Orthorhombic MgHg2Zn2Te5 from first principles

The starting structure is that of MgHg4Te5 (I-4m2), with half of the Hg replaced by Zn in one ordered arrangement.

Method
Structure relaxed by HSE06 in our DFT code. Relaxed separately: r2SCAN (our DFT code) and PBEsol+D3(BJ)+U (VASP; U = 5 eV on Zn d).

Computing times, on virtual CPUs of a shared AMD EPYC server
Method | k-points | One run
HSE06 (our DFT code) | 4×4×4 | 92 s on 4 CPUs
r2SCAN (our DFT code) | 5×5×5 | 2.6 min on 1 CPU
PBEsol+D3(BJ)+U (VASP) | 5×5×5 | not given
MVS (VASP) | 5×5×5 | not given
r2SCAN+D3(BJ) (VASP) | 5×5×5 | not given
DD-RSH-CAM (our DFT code) | 3×3×3 | 81 s on 2 CPUs
One run is the wall time to compute the 10-atom cell from scratch, at fixed geometry with those k-points, plus any analysis of its bands, orbitals and charges, which differs between methods. One run of DD-RSH-CAM (our DFT code) leaves out the run for its permittivity. Semilocal runs correct the energies, forces and stresses of HSE06 (our DFT code) for a coarse k-mesh, and a single run's time leaves them out.

Spin-orbit coupling is left out of the properties listed below, though the crystal holds Hg and Te. The HSE06 k-mesh is coarse, which can put its gap about 0.05 eV off.

Structure
data_MgHg2Zn2Te5
_symmetry_space_group_name_H-M 'Imm2'
_symmetry_Int_Tables_number 44
_cell_length_a 4.496
_cell_length_b 4.503
_cell_length_c 32.025
_cell_angle_alpha 90
_cell_angle_beta 90
_cell_angle_gamma 90
loop_
_atom_site_label
_atom_site_fract_x
_atom_site_fract_y
_atom_site_fract_z
Mg1 0 0 0.5054
Zn1 0 0 0.6955
Zn2 0 0 0.1032
Te1 0 0.5 0.2413
Te2 0.5 0 0.1495
Te3 0 0.5 0.0571
Te4 0 0.5 0.4545
Te5 0.5 0 0.3479
Hg1 0 0 0.9009
Hg2 0 0 0.2946

Properties
Band gap (eV): HSE06 gives 1.12, r2SCAN gives 0.73, PBEsol+D3(BJ)+U gives 0.51
Formation energy (eV/atom): HSE06 gives −0.555, r2SCAN gives −0.497
Volume per atom (Å³): HSE06 gives 32.42, r2SCAN gives 32.29, PBEsol+D3(BJ)+U gives 30.31
Harmonic-mean electron mass (m_e): r2SCAN gives 0.078, PBEsol+D3(BJ)+U gives 0.058
Harmonic-mean hole mass (m_e): r2SCAN gives 0.20, PBEsol+D3(BJ)+U gives 0.16

In HSE06 the gap is direct. MVS in the program VASP disagrees on the band gap, giving 1.92 eV.

Stability
At 0 K, HSE06 finds no imaginary vibration at the zone centre.